Relaxed structures: Ga3Al5Sb8

One point defect at a time was put into Ga3Al5Sb8: Al vacancy (site 3 of 4); Al-on-Sb antisite (site 6 of 6). The perfect cell has 32 atoms. Its lattice was held, and the atoms relaxed.

Ga3Al5Sb8 (Cm), relaxed in PBE (VASP):
{"group": "Cm", "cell": {"a": 15.251, "b": 8.805, "c": 7.625, "beta": 109.49}, "sites": [["Al", "2a", 0.0003, 0.5, 0.0001], ["Al", "2a", 0.2498, 0, 0.4998], ["Al", "2a", 0.2498, 0.5, 0.5002], ["Al", "4b", 0.2499, 0.2501, 0.0001], ["Ga", "2a", 0.0001, 0, 0.0001], ["Ga", "4b", 0, 0.2497, 0.4999], ["Sb", "2a", 0.1874, 0, 0.125], ["Sb", "2a", 0.1877, 0.5, 0.1252], ["Sb", "2a", 0.4375, 0, 0.6244], ["Sb", "2a", 0.4376, 0.5, 0.6253], ["Sb", "4b", 0.1875, 0.25, 0.6251], ["Sb", "4b", 0.4375, 0.2502, 0.1248]]}

A neutral Al vacancy (site 3 of 4) in Ga3Al5Sb8 (Cm), 32-atom cell, relaxed in r2SCAN (VASP):
31
Lattice="0 -8.7212 0 -7.5529 4.3606 -0.0004 -2.5183 4.3606 -14.2369" pbc="T T T"
Sb -2.53 0 -11.783
Sb -2.533 -4.361 -11.587
Sb -6.29 -2.186 -11.572
Sb -6.29 2.186 -11.572
Ga -3.755 -2.139 -10.741
Al -7.556 0 -10.697
Ga -3.755 2.139 -10.741
Al -7.601 4.361 -10.727
Sb -3.773 -2.176 -8.034
Sb -7.557 0 -8.016
Sb -3.773 2.176 -8.034
Sb -7.558 4.361 -8.025
Al -8.809 -2.179 -7.118
Al -5.043 0 -7.123
Al -8.809 2.179 -7.118
Ga -5.035 4.361 -7.129
Sb -1.252 -6.539 -4.434
Sb -5.042 -4.361 -4.418
Sb -1.252 -2.182 -4.434
Sb -5.047 0 -4.427
Al -2.5 -4.361 -3.487
Ga -6.304 -2.174 -3.484
Al -2.515 0 -3.534
Ga -6.304 2.174 -3.484
Sb -2.509 0 -0.862
Sb -2.373 -4.361 -0.812
Sb -6.369 -2.065 -0.819
Sb -6.369 2.065 -0.819
Al -3.778 -6.514 -0.014
Ga -7.522 -4.361 -0.024
Al -3.778 -2.207 -0.014

A neutral Al vacancy (site 3 of 4) in Ga3Al5Sb8 (Cm), 32-atom cell, relaxed in PBE (VASP):
31
Lattice="0 -8.8046 0 -7.6257 4.4023 0.0008 -2.5405 4.4023 -14.3756" pbc="T T T"
Sb -2.534 0 -11.979
Sb -2.549 -4.402 -11.701
Sb -6.346 -2.208 -11.694
Sb -6.346 2.208 -11.694
Ga -3.774 -2.143 -10.851
Ga -3.774 2.143 -10.851
Al -7.621 0 -10.806
Al -7.677 4.402 -10.84
Sb -3.806 -2.192 -8.111
Sb -7.629 0 -8.096
Sb -3.806 2.192 -8.111
Sb -7.637 4.402 -8.112
Al -8.893 -2.2 -7.184
Al -5.09 0 -7.189
Al -8.893 2.2 -7.184
Ga -5.086 4.402 -7.187
Sb -1.271 -6.599 -4.475
Sb -1.271 -2.205 -4.475
Sb -5.092 0 -4.472
Sb -5.093 -4.402 -4.44
Al -2.541 0 -3.565
Al -2.528 -4.402 -3.508
Ga -6.368 -2.187 -3.497
Ga -6.368 2.187 -3.497
Sb -2.538 0 -0.867
Sb -2.372 -4.402 -0.808
Sb -6.451 -2.034 -0.796
Sb -6.451 2.034 -0.796
Al -3.824 -6.569 -0.026
Ga -7.58 -4.402 -0.033
Al -3.824 -2.236 -0.026

A neutral Al-on-Sb antisite (site 6 of 6) in Ga3Al5Sb8 (Cm), 32-atom cell, relaxed in r2SCAN (VASP):
32
Lattice="0 -8.7212 0 -7.5529 4.3606 -0.0004 -2.5183 4.3606 -14.2369" pbc="T T T"
Ga -2.514 -4.361 -14.124
Al -2.536 -4.361 -11.651
Sb -6.286 -2.179 -11.574
Sb -2.544 0 -11.559
Sb -6.286 2.179 -11.574
Ga -3.729 -2.274 -10.678
Al -7.592 0 -10.665
Ga -3.729 2.274 -10.678
Al -7.561 4.361 -10.685
Sb -3.789 -2.183 -8.022
Sb -7.565 0 -8.008
Sb -3.789 2.183 -8.022
Sb -7.548 4.361 -8.012
Al -1.266 -2.176 -7.11
Al -5.049 0 -7.111
Al -1.266 2.176 -7.11
Ga -5.039 4.361 -7.112
Sb -5.041 -4.361 -4.451
Sb -1.25 -6.542 -4.442
Sb -1.25 -2.179 -4.442
Sb -5.038 0 -4.445
Al -2.514 -4.361 -3.555
Ga -6.29 -2.179 -3.558
Al -2.514 0 -3.55
Ga -6.29 2.179 -3.558
Sb -2.517 -4.361 -0.885
Sb -6.308 -2.209 -0.901
Sb -2.488 0 -0.891
Sb -6.308 2.209 -0.901
Al -3.78 -2.17 -0.017
Al -7.542 0 -0.012
Al -3.78 2.17 -0.017

A neutral Al-on-Sb antisite (site 6 of 6) in Ga3Al5Sb8 (Cm), 32-atom cell, relaxed in PBE (VASP):
32
Lattice="0 -8.8046 0 -7.6257 4.4023 0.0008 -2.5405 4.4023 -14.3756" pbc="T T T"
Ga -2.545 -4.402 -14.248
Al -2.538 -4.402 -11.752
Sb -6.348 -2.198 -11.69
Sb -2.564 0 -11.677
Sb -6.348 2.198 -11.69
Ga -3.759 -2.302 -10.784
Al -7.664 0 -10.769
Ga -3.759 2.302 -10.784
Al -7.632 4.402 -10.796
Sb -3.82 -2.199 -8.097
Sb -7.634 0 -8.087
Sb -3.82 2.199 -8.097
Sb -7.623 4.402 -8.097
Al -1.275 -2.196 -7.181
Al -5.095 0 -7.181
Al -1.275 2.196 -7.181
Ga -5.086 4.402 -7.177
Sb -1.268 -6.605 -4.489
Sb -5.087 -4.402 -4.487
Sb -1.268 -2.2 -4.489
Sb -5.084 0 -4.494
Al -2.539 -4.402 -3.588
Ga -6.353 -2.198 -3.587
Al -2.542 0 -3.589
Ga -6.353 2.198 -3.587
Sb -2.541 -4.402 -0.893
Sb -6.37 -2.229 -0.902
Sb -2.518 0 -0.904
Sb -6.37 2.229 -0.902
Al -3.819 -2.19 -0.019
Al -7.613 0 -0.011
Al -3.819 2.19 -0.019
